Relaxed structures: PtCoO2

A uniaxial stress strained PtCoO2 along [1-100]. Positive strain is tensile. The atoms and the rest of the lattice relaxed, so that the only stress is the imposed one.

PtCoO2 (R-3m), relaxed in r2SCAN:
{"group": "R-3m", "cell": {"a": 2.822, "c": 17.801}, "sites": [["Co", "3a", 0, 0, 0], ["O", "6c", 0, 0, 0.3877], ["Pt", "3b", 0, 0, 0.5]]}

PtCoO2 (R-3m), relaxed in HSE06:
{"group": "R-3m", "cell": {"a": 2.821, "c": 17.693}, "sites": [["Co", "3a", 0, 0, 0], ["O", "6c", 0, 0, 0.3874], ["Pt", "3b", 0, 0, 0.5]]}

PtCoO2 (R-3m), -1% uniaxial strain along [1-100], relaxed in r2SCAN:
{"group": "C2/m", "cell": {"a": 4.838, "b": 2.833, "c": 6.154, "beta": 105.11}, "sites": [["Co", "2a", 0, 0, 0], ["O", "4i", 0.1112, 0.5, 0.8367], ["Pt", "2d", 0, 0.5, 0.5]]}

PtCoO2 (R-3m), -1% uniaxial strain along [1-100], relaxed in PBEsol:
{"group": "C2/m", "cell": {"a": 4.817, "b": 2.821, "c": 6.124, "beta": 105.1}, "sites": [["Co", "2a", 0, 0, 0], ["O", "4i", 0.1111, 0.5, 0.8363], ["Pt", "2d", 0, 0.5, 0.5]]}

PtCoO2 (R-3m), -1% uniaxial strain along [1-100], relaxed in HSE06:
{"group": "C2/m", "cell": {"a": 4.837, "b": 2.84, "c": 6.115, "beta": 105.19}, "sites": [["Co", "2a", 0, 0, 0], ["O", "4i", 0.1112, 0.5, 0.8376], ["Pt", "2d", 0, 0.5, 0.5]]}

PtCoO2 (R-3m), -2% uniaxial strain along [1-100], relaxed in r2SCAN:
{"group": "C2/m", "cell": {"a": 4.789, "b": 2.845, "c": 6.155, "beta": 104.85}, "sites": [["Co", "2a", 0, 0, 0], ["O", "4i", 0.1099, 0.5, 0.8363], ["Pt", "2d", 0, 0.5, 0.5]]}

PtCoO2 (R-3m), -2% uniaxial strain along [1-100], relaxed in PBEsol:
{"group": "C2/m", "cell": {"a": 4.769, "b": 2.832, "c": 6.126, "beta": 104.83}, "sites": [["Co", "2a", 0, 0, 0], ["O", "4i", 0.1098, 0.5, 0.8359], ["Pt", "2d", 0, 0.5, 0.5]]}

PtCoO2 (R-3m), -2% uniaxial strain along [1-100], relaxed in HSE06:
{"group": "C2/m", "cell": {"a": 4.788, "b": 2.854, "c": 6.115, "beta": 104.94}, "sites": [["Co", "2a", 0, 0, 0], ["O", "4i", 0.1099, 0.5, 0.8372], ["Pt", "2d", 0, 0.5, 0.5]]}

PtCoO2 (R-3m), -3% uniaxial strain along [1-100], relaxed in r2SCAN:
{"group": "C2/m", "cell": {"a": 4.741, "b": 2.857, "c": 6.156, "beta": 104.58}, "sites": [["Co", "2a", 0, 0, 0], ["O", "4i", 0.1086, 0.5, 0.8359], ["Pt", "2d", 0, 0.5, 0.5]]}

PtCoO2 (R-3m), -3% uniaxial strain along [1-100], relaxed in PBEsol:
{"group": "C2/m", "cell": {"a": 4.72, "b": 2.845, "c": 6.128, "beta": 104.54}, "sites": [["Co", "2a", 0, 0, 0], ["O", "4i", 0.1085, 0.5, 0.8354], ["Pt", "2d", 0, 0.5, 0.5]]}

PtCoO2 (R-3m), -3% uniaxial strain along [1-100], relaxed in HSE06:
{"group": "C2/m", "cell": {"a": 4.739, "b": 2.864, "c": 6.116, "beta": 104.68}, "sites": [["Co", "2a", 0, 0, 0], ["O", "4i", 0.1086, 0.5, 0.8368], ["Pt", "2d", 0, 0.5, 0.5]]}

PtCoO2 (R-3m), -3% uniaxial strain along [1-100], other dimensions held, relaxed in r2SCAN:
{"group": "C2/m", "cell": {"a": 4.741, "b": 2.822, "c": 6.14, "beta": 104.91}, "sites": [["Co", "2a", 0, 0, 0], ["O", "4i", 0.1088, 0.5, 0.8355], ["Pt", "2d", 0, 0.5, 0.5]]}

PtCoO2 (R-3m), -3% uniaxial strain along [1-100], other dimensions held, relaxed in PBEsol:
{"group": "C2/m", "cell": {"a": 4.72, "b": 2.809, "c": 6.109, "beta": 104.92}, "sites": [["Co", "2a", 0, 0, 0], ["O", "4i", 0.1086, 0.5, 0.8351], ["Pt", "2d", 0, 0.5, 0.5]]}

PtCoO2 (R-3m), -3% uniaxial strain along [1-100], other dimensions held, relaxed in HSE06:
{"group": "C2/m", "cell": {"a": 4.739, "b": 2.821, "c": 6.106, "beta": 104.99}, "sites": [["Co", "2a", 0, 0, 0], ["O", "4i", 0.109, 0.5, 0.8363], ["Pt", "2d", 0, 0.5, 0.5]]}
